MnFePdNi9 (P4mm)

This crystal was derived from MnFePtNi9 (P4mm; itself made from Ni3Fe by substitution) by replacing Pt by Pd.

Method
The geometry is from PBE (GPAW, 650 eV cutoff) under symmetry constraints. Values from the machine-learned potential PET-OMat-S, SCAN (VASP) and PBEsol (VASP) follow a separate relaxation.

Computing times, on virtual CPUs of a shared server
Method | k-points | One run
PBE (GPAW) | 9×9×3 | 8 min on 8 CPUs
PBEsol (VASP) | 9×9×3 | not given
SCAN (VASP) | 9×9×3 | not given
PET-OMat-S | n/a | under 1 s on 1 CPU
One run is the wall time to compute the 12-atom cell from scratch, at fixed geometry with those k-points, plus any analysis of its bands, orbitals and charges, which differs between methods.

The density of states is a broadened average over interpolated bands, and can be 20% or more from the value at the Fermi level itself. The formation energy's elemental references include antiferromagnetic fcc Mn. The spins were started parallel, and another order may lie lower.

Structure
The crystal is tetragonal, P4mm (No. 99), with a = 3.589 Å, c = 10.762 Å. Its sites are Mn 1a (0, 0, 0.0028); Fe 1a (0, 0, 0.3317); Ni 2c (0, 1/2, 0.1697), 1b (1/2, 1/2, 0.0040), 2c (0, 1/2, 0.4912), 1b (1/2, 1/2, 0.3307), 2c (0, 1/2, 0.8390), 1b (1/2, 1/2, 0.6658); Pd 1a (0, 0, 0.6652).

Properties
Property | Method and value
Formation energy (eV/atom) | PBE gives −0.055, PET-OMat-S gives −0.061, PBEsol gives −0.043
Spin moment per atom (μB) | PBE gives 1.01, SCAN gives 1.09, PBEsol gives 1.00
Volume per atom (Å³) | PBE gives 11.56, PET-OMat-S gives 11.43, SCAN gives 11.07, PBEsol gives 11.00
Bulk modulus (GPa) | PET-OMat-S gives 181
Density of states within 0.4 eV of E_F (states/eV per atom) | PBE gives 1.11, SCAN gives 0.75, PBEsol gives 1.12

It has no band gap in PBE, and the states at the Fermi level are mainly Ni d. Local-orbital PBE in the program CP2K has no result, as it didn't converge within the allowed steps.

Stability
At 0 K, PET-OMat-S finds no imaginary vibration in a supercell of 48 atoms.